Crystal record: Sr2MgB2S6 (C2/m)

Sr2MgB2S6 was derived from Sr2MgB2O6 (C2/m) by replacing O by S.

How was it computed?
PBEsol: plane-wave DFT (our DFT code), gave the structure
HSE06+D3(BJ): hybrid DFT (our DFT code), at the PBEsol geometry
SevenNet-l3i5: machine-learned potential, relaxed for itself
r2SCAN: meta-GGA DFT (VASP), at the PBEsol geometry

Computing times, on virtual CPUs of a shared Intel Xeon (Granite Rapids) server
Method | k-points | One run
PBEsol (our DFT code) | 5×5×4 | 28 s on 1 CPU
r2SCAN (VASP) | 5×5×4 | not given
HSE06+D3(BJ) (our DFT code) | 3×3×3 | 5.9 min on 1 CPU
SevenNet-l3i5 | n/a | under 1 s on 1 CPU
One run is the wall time to compute the 11-atom cell from scratch, at fixed geometry with those k-points, plus any analysis of its bands, orbitals and charges, which differs between methods.

The formation energy's elemental references include the S8 molecule. In PBEsol, the conduction edge lies off the points of symmetry and was only roughly located, which at times puts the electron mass 10% or more off.

What does the calculation predict?
Property | Method and value
Band gap (eV) | PBEsol gives 1.50, HSE06+D3(BJ) gives 2.56, r2SCAN gives 1.98
Formation energy (eV/atom) | PBEsol gives −1.238, SevenNet-l3i5 gives −1.238
Volume per atom (Å³) | PBEsol gives 20.49, SevenNet-l3i5 gives 21.42
Bulk modulus (GPa) | SevenNet-l3i5 gives 39
Harmonic-mean electron mass (m_e) | PBEsol gives 0.804
Highest TO phonon at Γ (cm⁻¹) | PBEsol gives 862, SevenNet-l3i5 gives 865

In PBEsol the gap is indirect; the valence edge is mainly S p.

What is known of its stability?
At 0 K, PBEsol finds it unstable, with imaginary vibration at the zone centre (down to 62i cm⁻¹).

Where are the atoms?
The crystal is monoclinic (C2/m). Its primitive cell in extended XYZ format, in Å:
11
Lattice="5.4844 -3.1549 0.0498 5.4844 3.1549 0.0498 -3.5211 0 6.4802" pbc="T T T"
B 7.867 0 4.902
B -0.419 0 1.678
S 6.177 0 4.293
S 4.187 -1.601 1.378
S 3.261 -1.601 5.202
S 3.261 1.601 5.202
S 4.187 1.601 1.378
S 1.271 0 2.287
Mg 3.724 0 3.29
Sr 6.998 0 1.399
Sr 0.45 0 5.181

Mg has 6 S at 2.54 to 2.65 Å; B has 3 S at 1.80 to 1.82 Å.